Relaxed structures: Ti2InN

In Ti2InN, one In atom in 8 was replaced by Ca, Sc or Rh. All runs used one cell of 32 atoms, in which the atoms and the lattice relaxed.

Ca substituting for In in Ti2InN (P63/mmc), 1 in 8, relaxed in r2SCAN:
{"group": "P-6m2", "cell": {"a": 6.165, "c": 14.174}, "sites": [["Ca", "1a", 0, 0, 0], ["In", "1f", "2/3", "1/3", 0.5], ["In", "3j", 0.0044, 0.5022, 0], ["In", "3k", 0.1673, 0.3346, 0.5], ["N", "2h", "1/3", "2/3", 0.2534], ["N", "6n", 0.335, 0.1675, 0.2544], ["Ti", "2g", 0, 0, 0.3327], ["Ti", "2i", "2/3", "1/3", 0.1716], ["Ti", "6n", 0.1656, 0.3312, 0.1782], ["Ti", "6n", 0.5008, 0.0017, 0.3315]]}

Ca substituting for In in Ti2InN (P63/mmc), 1 in 8, relaxed in PBEsol:
{"group": "P-6m2", "cell": {"a": 6.129, "c": 14.035}, "sites": [["Ca", "1a", 0, 0, 0], ["In", "1f", "2/3", "1/3", 0.5], ["In", "3j", 0.0041, 0.502, 0], ["In", "3k", 0.1671, 0.3341, 0.5], ["N", "2h", "1/3", "2/3", 0.2535], ["N", "6n", 0.3348, 0.1674, 0.2539], ["Ti", "2g", 0, 0, 0.3319], ["Ti", "2i", "2/3", "1/3", 0.1723], ["Ti", "6n", 0.1664, 0.3328, 0.1781], ["Ti", "6n", 0.5009, 0.0018, 0.3312]]}

Ca substituting for In in Ti2InN (P63/mmc), 1 in 8, relaxed in r2SCAN+SOC:
{"group": "P-6m2", "cell": {"a": 6.163, "c": 14.176}, "sites": [["Ca", "1a", 0, 0, 0], ["In", "1f", "2/3", "1/3", 0.5], ["In", "3j", 0.0044, 0.5022, 0], ["In", "3k", 0.1672, 0.3345, 0.5], ["N", "2h", "1/3", "2/3", 0.2533], ["N", "6n", 0.335, 0.1675, 0.2544], ["Ti", "2g", 0, 0, 0.3329], ["Ti", "2i", "2/3", "1/3", 0.1716], ["Ti", "6n", 0.1656, 0.3312, 0.1782], ["Ti", "6n", 0.5008, 0.0016, 0.3315]]}

Sc substituting for In in Ti2InN (P63/mmc), 1 in 8, relaxed in r2SCAN:
{"group": "P-6m2", "cell": {"a": 6.121, "c": 14.173}, "sites": [["In", "1f", "2/3", "1/3", 0.5], ["In", "3j", 0.0041, 0.502, 0], ["In", "3k", 0.1672, 0.3344, 0.5], ["N", "2h", "1/3", "2/3", 0.2522], ["N", "6n", 0.3347, 0.1673, 0.2528], ["Sc", "1a", 0, 0, 0], ["Ti", "2g", 0, 0, 0.3323], ["Ti", "2i", "2/3", "1/3", 0.1699], ["Ti", "6n", 0.165, 0.33, 0.1745], ["Ti", "6n", 0.5004, 0.0008, 0.3309]]}

Sc substituting for In in Ti2InN (P63/mmc), 1 in 8, relaxed in PBEsol:
{"group": "P-6m2", "cell": {"a": 6.086, "c": 14.032}, "sites": [["In", "1f", "2/3", "1/3", 0.5], ["In", "3j", 0.0039, 0.5019, 0], ["In", "3k", 0.1672, 0.3343, 0.5], ["N", "2h", "1/3", "2/3", 0.252], ["N", "6n", 0.3345, 0.1673, 0.2525], ["Sc", "1a", 0, 0, 0], ["Ti", "2g", 0, 0, 0.3317], ["Ti", "2i", "2/3", "1/3", 0.1705], ["Ti", "6n", 0.1653, 0.3306, 0.1745], ["Ti", "6n", 0.5004, 0.0009, 0.3305]]}

Sc substituting for In in Ti2InN (P63/mmc), 1 in 8, relaxed in r2SCAN+SOC:
{"group": "P-6m2", "cell": {"a": 6.12, "c": 14.17}, "sites": [["In", "1f", "2/3", "1/3", 0.5], ["In", "3j", 0.0041, 0.5021, 0], ["In", "3k", 0.1672, 0.3344, 0.5], ["N", "2h", "1/3", "2/3", 0.2522], ["N", "6n", 0.3347, 0.1673, 0.2528], ["Sc", "1a", 0, 0, 0], ["Ti", "2g", 0, 0, 0.3323], ["Ti", "2i", "2/3", "1/3", 0.1698], ["Ti", "6n", 0.1651, 0.3301, 0.1745], ["Ti", "6n", 0.5004, 0.0008, 0.331]]}

Rh substituting for In in Ti2InN (P63/mmc), 1 in 8, relaxed in r2SCAN:
{"group": "P-6m2", "cell": {"a": 6.122, "c": 13.889}, "sites": [["In", "1f", "2/3", "1/3", 0.5], ["In", "3j", 0.5018, 0.0037, 0], ["In", "3k", 0.1672, 0.3344, 0.5], ["N", "2h", "1/3", "2/3", 0.2467], ["N", "6n", 0.3341, 0.1671, 0.2481], ["Rh", "1a", 0, 0, 0], ["Ti", "2g", 0, 0, 0.328], ["Ti", "2i", "2/3", "1/3", 0.1708], ["Ti", "6n", 0.001, 0.5005, 0.3276], ["Ti", "6n", 0.1631, 0.3261, 0.1672]]}

Rh substituting for In in Ti2InN (P63/mmc), 1 in 8, relaxed in PBEsol:
{"group": "P-6m2", "cell": {"a": 6.084, "c": 13.772}, "sites": [["In", "1f", "2/3", "1/3", 0.5], ["In", "3j", 0.5018, 0.0036, 0], ["In", "3k", 0.1672, 0.3345, 0.5], ["N", "2h", "1/3", "2/3", 0.2466], ["N", "6n", 0.3339, 0.1669, 0.2482], ["Rh", "1a", 0, 0, 0], ["Ti", "2g", 0, 0, 0.3279], ["Ti", "2i", "2/3", "1/3", 0.171], ["Ti", "6n", 0.001, 0.5005, 0.3273], ["Ti", "6n", 0.163, 0.3261, 0.1674]]}

Rh substituting for In in Ti2InN (P63/mmc), 1 in 8, relaxed in r2SCAN+SOC:
{"group": "P-6m2", "cell": {"a": 6.12, "c": 13.887}, "sites": [["In", "1f", "2/3", "1/3", 0.5], ["In", "3j", 0.5018, 0.0037, 0], ["In", "3k", 0.1672, 0.3343, 0.5], ["N", "2h", "1/3", "2/3", 0.2467], ["N", "6n", 0.3341, 0.1671, 0.2481], ["Rh", "1a", 0, 0, 0], ["Ti", "2g", 0, 0, 0.328], ["Ti", "2i", "2/3", "1/3", 0.1708], ["Ti", "6n", 0.001, 0.5005, 0.3277], ["Ti", "6n", 0.1631, 0.3262, 0.1671]]}
